Relaxed structures: Ti

The outermost plane of Ti on both faces of a (0001) film of Ti was replaced by Nb, Ag or Ta. The film has 4 atoms in its cell. They relaxed, at the in-plane lattice that an earlier step gave it.

A (0001) film of Ti, about 9 Å thick, relaxed in PBE (VASP):
4
Lattice="2.9338 0 0 -1.4669 2.5407 0 0 0 19.9661" pbc="T T F"
Ti 0 1.694 6.609
Ti 1.467 0.847 8.761
Ti 0 1.694 11.205
Ti 1.467 0.847 13.357

A (0001) film of Ti, about 9 Å thick, with Nb for the outermost Ti, relaxed in PBE (VASP):
4
Lattice="2.9338 0 0 -1.4669 2.5407 0 0 0 19.747" pbc="T T F"
Nb 0 1.694 6.315
Ti 1.467 0.847 8.702
Ti 0 1.694 11.045
Nb 1.467 0.847 13.432

A (0001) film of Ti, about 9 Å thick, with Ag for the outermost Ti, relaxed in PBE (VASP):
4
Lattice="2.9338 0 0 -1.4669 2.5407 0 0 0 19.747" pbc="T T F"
Ag 0 1.694 6.455
Ti 1.467 0.847 8.784
Ti 0 1.694 10.963
Ag 1.467 0.847 13.292

A (0001) film of Ti, about 9 Å thick, with Ta for the outermost Ti, relaxed in PBE (VASP):
4
Lattice="2.9338 0 0 -1.4669 2.5407 0 0 0 19.747" pbc="T T F"
Ta 0 1.694 6.362
Ti 1.467 0.847 8.686
Ti 0 1.694 11.061
Ta 1.467 0.847 13.385
